Relaxed structures: Sc2BiSbTe6

In Sc2BiSbTe6, one Te atom in 18 (site 4 of 6) was replaced by As or Br. All runs used one cell of 30 atoms, in which the atoms and the lattice relaxed.

Sc2BiSbTe6 (P1), relaxed in r2SCAN+D3(BJ):
30
Lattice="-6.35 -3.6675 0.0016 -6.3497 3.667 -0.0013 0.0005 2.4527 -20.7321" pbc="T T T"
Te -6.35 -1.216 -20.536
Te -8.466 2.452 -20.538
Te -4.233 2.452 -20.538
Sc -8.466 0.006 -18.696
Sc -4.233 0.007 -18.696
Sc -6.35 3.674 -18.697
Te -10.583 1.229 -17.236
Te -6.35 1.23 -17.237
Te -2.116 1.23 -17.237
Te -6.349 -1.219 -13.915
Te -8.466 2.449 -13.917
Te -4.233 2.449 -13.917
Sc -8.466 0.005 -12.457
Sc -4.233 0.005 -12.457
Sc -6.349 3.672 -12.458
Te -10.583 1.226 -10.62
Te -6.35 1.226 -10.62
Te -2.117 1.226 -10.62
Bi -6.349 -1.216 -8.467
Bi -8.466 2.451 -8.469
Bi -4.232 2.452 -8.469
Te -8.466 0.007 -6.707
Te -4.233 0.007 -6.707
Te -6.349 3.675 -6.708
Te -10.583 1.219 -3.529
Te -6.35 1.219 -3.529
Te -2.117 1.219 -3.529
Sb -6.35 -1.225 -1.856
Sb -8.467 2.442 -1.857
Sb -4.233 2.442 -1.857

Sc2BiSbTe6 (P1), relaxed in rVV10:
30
Lattice="-6.4563 -3.7282 0.0022 -6.4563 3.7282 -0.0019 0.0006 2.4969 -20.692" pbc="T T T"
Te -6.455 -1.23 -20.481
Te -8.607 2.499 -20.483
Te -4.303 2.499 -20.483
Sc -8.607 0.011 -18.632
Sc -4.303 0.011 -18.632
Sc -6.455 3.739 -18.634
Te -10.759 1.254 -17.168
Te -6.455 1.254 -17.168
Te -2.151 1.254 -17.168
Te -6.457 -1.237 -13.918
Te -8.609 2.491 -13.92
Te -4.305 2.491 -13.92
Sc -8.609 0.007 -12.455
Sc -4.305 0.007 -12.455
Sc -6.457 3.735 -12.457
Te -10.761 1.247 -10.607
Te -6.457 1.247 -10.607
Te -2.153 1.247 -10.607
Bi -6.457 -1.235 -8.404
Bi -8.609 2.493 -8.406
Bi -4.305 2.493 -8.406
Te -8.609 0.009 -6.607
Te -4.305 0.009 -6.608
Te -6.457 3.737 -6.61
Te -10.76 1.24 -3.617
Te -6.456 1.24 -3.617
Te -2.151 1.24 -3.618
Sb -6.455 -1.245 -1.906
Sb -8.608 2.483 -1.908
Sb -4.303 2.483 -1.908

As substituting for Te (site 4 of 6) in Sc2BiSbTe6 (P1), 1 in 18, spin-polarized, relaxed in r2SCAN+D3(BJ):
30
Lattice="-6.354 -3.6692 -0.0006 -6.354 3.669 0.0007 0.0001 2.4428 -20.5949" pbc="T T T"
Te -6.354 -1.236 -20.386
Te -8.473 2.434 -20.386
Te -4.236 2.434 -20.389
Sc -8.465 -0.008 -18.552
Sc -4.237 -0.022 -18.551
Sc -6.362 3.661 -18.551
Te -10.591 1.194 -17.088
Te -6.343 1.217 -17.091
Te -2.131 1.218 -17.091
Te -6.353 -1.215 -13.901
Te -8.471 2.454 -13.901
As -4.235 2.455 -13.421
Sc -8.449 0.021 -12.43
Sc -4.235 -0.018 -12.43
Sc -6.375 3.69 -12.43
Te -10.589 1.218 -10.587
Te -6.343 1.236 -10.588
Te -2.128 1.236 -10.588
Bi -6.353 -1.215 -8.445
Bi -8.471 2.454 -8.444
Bi -4.235 2.454 -8.44
Te -8.468 0.009 -6.679
Te -4.236 0.003 -6.68
Te -6.357 3.679 -6.678
Te -10.59 1.214 -3.517
Te -6.353 1.214 -3.517
Te -2.12 1.214 -3.517
Sb -6.35 -1.231 -1.847
Sb -8.477 2.438 -1.846
Sb -4.237 2.431 -1.843

As substituting for Te (site 4 of 6) in Sc2BiSbTe6 (P1), 1 in 18, spin-polarized, relaxed in rVV10:
30
Lattice="-6.4572 -3.7283 -0.0028 -6.4572 3.7283 0.0032 0.0006 2.4689 -20.4392" pbc="T T T"
Te -6.454 -1.272 -20.209
Te -8.611 2.456 -20.206
Te -4.303 2.457 -20.21
Sc -8.599 -0.025 -18.374
Sc -4.304 -0.046 -18.371
Sc -6.465 3.703 -18.371
Te -10.761 1.187 -16.899
Te -6.441 1.22 -16.907
Te -2.166 1.219 -16.907
Te -6.458 -1.234 -13.807
Te -8.61 2.494 -13.804
As -4.305 2.496 -13.443
Sc -8.643 -0.012 -12.375
Sc -4.305 0.048 -12.377
Sc -6.425 3.716 -12.372
Te -6.46 1.245 -10.511
Te -2.15 1.245 -10.511
Te -10.762 1.25 -10.512
Bi -4.305 2.49 -8.352
Bi -6.457 -1.239 -8.326
Bi -8.61 2.49 -8.323
Te -8.613 0 -6.521
Te -4.305 0.008 -6.521
Te -6.454 3.728 -6.518
Te -10.762 1.233 -3.612
Te -6.457 1.231 -3.612
Te -2.152 1.231 -3.612
Sb -6.451 -1.252 -1.897
Sb -8.615 2.476 -1.894
Sb -4.304 2.467 -1.891

Br substituting for Te (site 4 of 6) in Sc2BiSbTe6 (P1), 1 in 18, relaxed in r2SCAN+D3(BJ):
30
Lattice="-6.2939 -3.6436 -0.0034 -6.2939 3.6436 0.0034 0 2.4102 -20.9056" pbc="T T T"
Te -6.29 -1.221 -20.692
Te -8.396 2.422 -20.689
Te -4.196 2.415 -20.69
Sc -8.388 -0.011 -18.847
Sc -4.196 -0.016 -18.841
Sc -6.298 3.633 -18.844
Te -10.49 1.194 -17.362
Te -6.291 1.206 -17.362
Te -2.101 1.206 -17.362
Te -6.286 -1.233 -14.122
Te -8.4 2.411 -14.118
Br -4.196 2.426 -13.894
Sc -4.196 -0.077 -12.579
Sc -8.333 0.006 -12.584
Sc -6.353 3.649 -12.58
Te -10.49 1.193 -10.785
Te -6.286 1.202 -10.833
Te -2.106 1.202 -10.833
Bi -6.311 -1.226 -8.523
Bi -8.375 2.418 -8.52
Bi -4.196 2.394 -8.464
Te -8.379 0.003 -6.731
Te -4.196 -0.019 -6.732
Te -6.307 3.646 -6.727
Te -6.293 1.218 -3.555
Te -2.099 1.218 -3.555
Te -10.49 1.217 -3.547
Sb -6.296 -1.209 -1.862
Sb -8.39 2.434 -1.858
Sb -4.196 2.426 -1.857

Br substituting for Te (site 4 of 6) in Sc2BiSbTe6 (P1), 1 in 18, relaxed in rVV10:
30
Lattice="-6.394 -3.7069 -0.0045 -6.394 3.7069 0.0045 0 2.4459 -20.8792" pbc="T T T"
Te -6.391 -1.247 -20.646
Te -8.528 2.459 -20.641
Te -4.263 2.455 -20.641
Sc -8.521 -0.017 -18.79
Sc -4.263 -0.025 -18.786
Sc -6.398 3.69 -18.786
Te -10.657 1.208 -17.298
Te -6.389 1.221 -17.299
Te -2.136 1.221 -17.299
Te -6.39 -1.255 -14.138
Te -8.53 2.452 -14.133
Br -4.263 2.462 -13.911
Sc -4.263 -0.09 -12.589
Sc -8.467 0.004 -12.595
Sc -6.452 3.711 -12.59
Te -10.657 1.209 -10.796
Te -6.388 1.218 -10.828
Te -2.137 1.218 -10.828
Bi -6.406 -1.247 -8.473
Bi -8.513 2.46 -8.468
Bi -4.263 2.442 -8.413
Te -8.515 0.007 -6.643
Te -4.263 -0.017 -6.641
Te -6.404 3.714 -6.639
Te -10.657 1.232 -3.636
Te -6.393 1.234 -3.642
Te -2.133 1.234 -3.642
Sb -6.394 -1.236 -1.911
Sb -8.525 2.471 -1.907
Sb -4.263 2.463 -1.902
